Relaxed structures: W3MoO12

In W3MoO12, one W atom in 6 (site 2 of 2) was replaced by V, Nb or Ta. All runs used one cell of 32 atoms, in which the atoms and the lattice relaxed.

V substituting for W (site 2 of 2) in W3MoO12 (Pmm2), 1 in 6, relaxed in r2SCAN (VASP):
{"group": "Amm2", "cell": {"a": 10.562, "b": 10.579, "c": 7.985}, "sites": [["Mo", "2a", 0, 0, 0.461], ["Mo", "2a", 0, 0, 0.9592], ["O", "2a", 0, 0, 0.2467], ["O", "2a", 0, 0, 0.7458], ["O", "2b", 0.5, 0, 0.2468], ["O", "2b", 0.5, 0, 0.7553], ["O", "8f", 0.1243, 0.1243, 0.9979], ["O", "8f", 0.1251, 0.1254, 0.5003], ["O", "8f", 0.2506, 0.2471, 0.2551], ["O", "8f", 0.3753, 0.1248, 0.5035], ["O", "8f", 0.3765, 0.1231, 0.999], ["V", "2b", 0.5, 0, 0.9581], ["W", "2b", 0.5, 0, 0.4626], ["W", "8f", 0.2535, 0.246, 0.0354]]}

V substituting for W (site 2 of 2) in W3MoO12 (Pmm2), 1 in 6, relaxed in PBEsol (VASP):
{"group": "Amm2", "cell": {"a": 10.581, "b": 10.595, "c": 7.892}, "sites": [["Mo", "2a", 0, 0, 0.4635], ["Mo", "2a", 0, 0, 0.962], ["O", "2a", 0, 0, 0.2453], ["O", "2a", 0, 0, 0.7449], ["O", "2b", 0.5, 0, 0.2452], ["O", "2b", 0.5, 0, 0.7538], ["O", "8f", 0.1242, 0.1241, 0.9983], ["O", "8f", 0.125, 0.1253, 0.5004], ["O", "8f", 0.2503, 0.2475, 0.2566], ["O", "8f", 0.3753, 0.1248, 0.5035], ["O", "8f", 0.3766, 0.123, 0.999], ["V", "2b", 0.5, 0, 0.9597], ["W", "2b", 0.5, 0, 0.4647], ["W", "8f", 0.2534, 0.2461, 0.0324]]}

Nb substituting for W (site 2 of 2) in W3MoO12 (Pmm2), 1 in 6, relaxed in r2SCAN (VASP):
{"group": "Amm2", "cell": {"a": 10.663, "b": 10.68, "c": 7.977}, "sites": [["Mo", "2a", 0, 0, 0.4593], ["Mo", "2a", 0, 0, 0.9612], ["Nb", "2b", 0.5, 0, 0.9625], ["O", "2a", 0, 0, 0.2452], ["O", "2a", 0, 0, 0.7472], ["O", "2b", 0.5, 0, 0.2516], ["O", "2b", 0.5, 0, 0.7394], ["O", "8f", 0.1228, 0.1249, 0], ["O", "8f", 0.1234, 0.1239, 0.4978], ["O", "8f", 0.2455, 0.2491, 0.7552], ["O", "8f", 0.3709, 0.1283, 0.0015], ["O", "8f", 0.3731, 0.1246, 0.5008], ["W", "2b", 0.5, 0, 0.4712], ["W", "8f", 0.2493, 0.2497, 0.0354]]}

Nb substituting for W (site 2 of 2) in W3MoO12 (Pmm2), 1 in 6, relaxed in PBEsol (VASP):
{"group": "Amm2", "cell": {"a": 10.68, "b": 10.691, "c": 7.895}, "sites": [["Mo", "2a", 0, 0, 0.4618], ["Mo", "2a", 0, 0, 0.9635], ["Nb", "2b", 0.5, 0, 0.9661], ["O", "2a", 0, 0, 0.2442], ["O", "2a", 0, 0, 0.7459], ["O", "2b", 0.5, 0, 0.25], ["O", "2b", 0.5, 0, 0.7388], ["O", "8f", 0.1228, 0.1248, 0], ["O", "8f", 0.1233, 0.1238, 0.4981], ["O", "8f", 0.2455, 0.2492, 0.7564], ["O", "8f", 0.3711, 0.1281, 0.0015], ["O", "8f", 0.3732, 0.1247, 0.5006], ["W", "2b", 0.5, 0, 0.4736], ["W", "8f", 0.2491, 0.2497, 0.0324]]}

Ta substituting for W (site 2 of 2) in W3MoO12 (Pmm2), 1 in 6, relaxed in r2SCAN (VASP):
{"group": "Amm2", "cell": {"a": 10.673, "b": 10.69, "c": 7.946}, "sites": [["Mo", "2a", 0, 0, 0.4597], ["Mo", "2a", 0, 0, 0.9616], ["O", "2a", 0, 0, 0.2447], ["O", "2a", 0, 0, 0.7465], ["O", "2b", 0.5, 0, 0.2517], ["O", "2b", 0.5, 0, 0.7381], ["O", "8f", 0.1227, 0.1249, 0], ["O", "8f", 0.1233, 0.1239, 0.4975], ["O", "8f", 0.2453, 0.2485, 0.7552], ["O", "8f", 0.3709, 0.1282, 0.0024], ["O", "8f", 0.3729, 0.1248, 0.4998], ["Ta", "2b", 0.5, 0, 0.9663], ["W", "2b", 0.5, 0, 0.4739], ["W", "8f", 0.2492, 0.2498, 0.0345]]}

Ta substituting for W (site 2 of 2) in W3MoO12 (Pmm2), 1 in 6, relaxed in PBEsol (VASP):
{"group": "Amm2", "cell": {"a": 10.696, "b": 10.703, "c": 7.86}, "sites": [["Mo", "2a", 0, 0, 0.4625], ["Mo", "2a", 0, 0, 0.9641], ["O", "2a", 0, 0, 0.2437], ["O", "2a", 0, 0, 0.7452], ["O", "2b", 0.5, 0, 0.2501], ["O", "2b", 0.5, 0, 0.7377], ["O", "8f", 0.1227, 0.1248, 0.9999], ["O", "8f", 0.1232, 0.1238, 0.4979], ["O", "8f", 0.2453, 0.2488, 0.7564], ["O", "8f", 0.3709, 0.1282, 0.0021], ["O", "8f", 0.3729, 0.1248, 0.4998], ["Ta", "2b", 0.5, 0, 0.9713], ["W", "2b", 0.5, 0, 0.4773], ["W", "8f", 0.2488, 0.2499, 0.0309]]}
